Crystal record: NaLiMnTiO4 (I-4)

NaLiMnTiO4 was built from Na2CdTiO4 (I-4) by replacing 50% of the Na by Li in an ordered pattern, then replacing Cd by Mn.

How was it computed?
We optimised the atoms and lattice with plane-wave HSE06 in our DFT code, keeping the symmetry. We then ran PBEsol+SOC (VASP) on the result. For comparison we relaxed it with r2SCAN (our DFT code).

Computing times, on virtual CPUs of a shared AMD EPYC server
Method | k-points | One run
HSE06 (our DFT code) | 5×5×5 | 1.7 min on 2 CPUs
r2SCAN (our DFT code) | 8×8×8 | 2.1 min on 1 CPU
PBEsol+SOC (VASP) | 8×8×8 | not given
r2SCAN+rVV10 (our DFT code) | 8×8×8 | 69 s on 1 CPU
OFR2 (VASP) | 8×8×8 | not given
PBEsol+DMFT (w2dynamics) | 8×8×8 | not given
One run is the wall time to compute the 8-atom cell from scratch, at fixed geometry with those k-points, plus any analysis of its bands, orbitals and charges, which differs between methods. Semilocal runs correct the energies, forces and stresses of HSE06 (our DFT code) for a coarse k-mesh, and a single run's time leaves them out. DMFT's k-points and times are for primitive cells, which can have fewer atoms, and one run covers its bands and all the iterations of its loop.

The formation energy's elemental references include antiferromagnetic fcc Mn. Bulk NaLiMnTiO4 was computed with parallel spins. At its relaxed geometry under PBEsol, the lower of two antiparallel starts ends about 35 meV per magnetic atom lower, so the moment, gap and stability given are not the ground state's.

Where are the atoms?
The crystal is tetragonal, I-4 (No. 82), with a = 4.946 Å, c = 8.350 Å. Its sites are O 8g (0.210, 0.289, 0.377); Li 2a (0, 0, 0); Na 2d (1/2, 0, 1/4); Ti 2c (0, 1/2, 1/4); Mn 2b (0, 0, 1/2). Na has 4 O at 2.29 Å; Li has 4 O at 2.05 Å; Ti has 4 O at 1.82 Å.

What is known of its stability?
At 0 K, HSE06 finds no imaginary vibration at the zone centre.

What does the calculation predict?
Property | Method and value
Band gap (eV) | HSE06 gives 3.91, r2SCAN gives 2.45, PBEsol+SOC gives 1.82
Formation energy (eV/atom) | HSE06 gives −2.431, r2SCAN gives −2.512
Spin moment per atom (μB) | HSE06 gives 0.62, r2SCAN gives 0.62, PBEsol+SOC gives 0.62
Volume per atom (Å³) | HSE06 gives 12.77, r2SCAN gives 12.58
Harmonic-mean electron mass (m_e) | r2SCAN gives 0.670

PBEsol in our DFT code disagrees on the harmonic-mean electron mass, giving 1.976 m_e. OFR2 in the program VASP disagrees on the harmonic-mean electron mass, giving 1.022 m_e. Dynamical mean-field theory (PBEsol+DMFT in w2dynamics; U = 6.8 eV and J = 0.76 eV on Mn d; a static U of 8 eV on O p) describes the paramagnet at 600 K. Such results depend on U and J, and a gap is typically 0.6 eV off. The paramagnet is an insulator, whose states are 59% Mn d just below the gap and 4% just above. It has a gap of about 4.1 eV and unscreened d moments of up to 4.8 μB.